Relaxed structures: W2VSnS8

In W2VSnS8, a fraction x of the W atoms was replaced by Mo. Every composition used one cell of 12 atoms with 2 of these sites, and the atoms and the lattice relaxed.

MoWVSnS8 (Cm), spin-polarized, relaxed in rVV10:
{"group": "Cm", "cell": {"a": 25.136, "b": 3.317, "c": 5.813, "beta": 103.32}, "sites": [["Mo", "2a", 0.2498, 0.5, 0.0815], ["S", "2a", 0.0632, 0, 0.3716], ["S", "2a", 0.0661, 0.5, 0.9256], ["S", "2a", 0.1868, 0, 0.8512], ["S", "2a", 0.1873, 0.5, 0.3556], ["S", "2a", 0.3129, 0, 0.9781], ["S", "2a", 0.3131, 0.5, 0.4794], ["S", "2a", 0.4339, 0, 0.7935], ["S", "2a", 0.4367, 0.5, 0.2453], ["Sn", "2a", 0, 0, 0.6652], ["V", "2a", 0.4999, 0, 0.1678], ["W", "2a", 0.2502, 0, 0.5852]]}

Mo2VSnS8 (Imm2), spin-polarized, relaxed in rVV10:
{"group": "Imm2", "cell": {"a": 3.318, "b": 24.4, "c": 5.817}, "sites": [["Mo", "4d", 0, 0.2502, 0.3331], ["S", "4d", 0, 0.0634, 0.3086], ["S", "4d", 0, 0.1868, 0.6652], ["S", "4d", 0, 0.3128, 0.6667], ["S", "4d", 0, 0.4338, 0.3598], ["Sn", "2a", 0, 0, 0.6653], ["V", "2b", 0, 0.5, 0.6679]]}
